Crystal record: Rb2NiZn3F10 (P-1)

The starting structure is that of Cs2Cu3NiF10 (P-1), with Cs replaced by Rb, and Cu replaced by Zn.

VASP relaxed the atoms and the lattice in PBE+U, with PBE PAW potentials (F, Ni_pv, Zn, Rb_sv), a 520 eV cutoff, Gaussian smearing of 0.05 eV, U = 6.2 eV on Ni d and 4×4×4 k-points along the computed cell's own vectors. r2SCAN was run once at that geometry, with no U, from the same starting spins. The spins are collinear and spin–orbit coupling is left out, so no moment has an orbital part. An atom's moment is the part within a sphere round it, so the atoms' moments needn't add up to the cell's. In a test, such moments on V to Ni lay typically 0.2 to 0.4 μB from measured ordered moments.

Computing times, on virtual CPUs of a shared Intel Xeon server
Method | k-points | Work | Runs | Total CPU time
PBE+U (VASP) | 4×4×4 | 1 cell of 16 atoms, relaxed | 2 | 1.7 h
r2SCAN (VASP) | 4×4×4 | 1 cell of 16 atoms, fixed geometry | 1 | 2.5 h
A total includes any relaxation, mostly from another method's geometry, and further runs for band edges, spin states, other properties or references, whose cells and meshes can differ.

The PBE+U formation energy is against the pure elements, each relaxed by the same method but with no U on Ni. It includes the fitted corrections of Wang et al. (2021) that the Materials Project uses: −0.462 eV for each F and −2.541 eV for each Ni. In a test on known compounds, such values lay typically 0.05 eV per atom from measured enthalpies, and over 0.18 in one case of ten. It doesn't show whether the crystal is stable against other compounds.

Property | Method and value
Net spin moment of the 16-atom cell | PBE+U gives 2.00 μB, r2SCAN gives 2.00 μB
Formation energy | PBE+U gives −2.640 eV/atom
Volume | PBE+U gives 15.62 Å³ per atom

In PBE+U the state given has parallel spins, and a gap at the computed k-points. Its spins started with sizes of 3 μB on Ni. The crystal was relaxed from a start with parallel spins. No other order was tried, so the true one is left open. The relaxation kept the symmetry of the atoms and their starting spins. Any distortions of under 0.02 Å were then averaged out.

The crystal is triclinic, P-1 (No. 2), with a = 6.371 Å, b = 6.839 Å, c = 7.294 Å, α = 62.6°, β = 64.7°, γ = 69.2°. These and the sites are of the conventional cell, and the computed one has 16 atoms.

Element | Site | Position | Spin moment in PBE+U (μB) | Spin moment in r2SCAN (μB)
F | 2i | 0.2052, 0.2401, 0.9205 | 0.00 | 0.00
F | 2i | 0.1196, 0.0423, 0.6885 | 0.02 | 0.03
F | 2i | 0.6564, 0.0572, 0.6820 | 0.02 | 0.03
F | 2i | 0.0312, 0.6588, 0.6927 | 0.02 | 0.03
F | 2i | 0.3182, 0.7742, 0.0264 | 0.00 | 0.00
Ni | 1b | 0, 0, 1/2 | 1.84 | 1.76
Zn | 1a | 0, 0, 0 | 0.00 | 0.00
Zn | 1d | 1/2, 0, 0 | 0.00 | 0.00
Zn | 1c | 0, 1/2, 0 | 0.00 | 0.00
Rb | 2i | 0.3993, 0.3468, 0.3752 | 0.00 | 0.00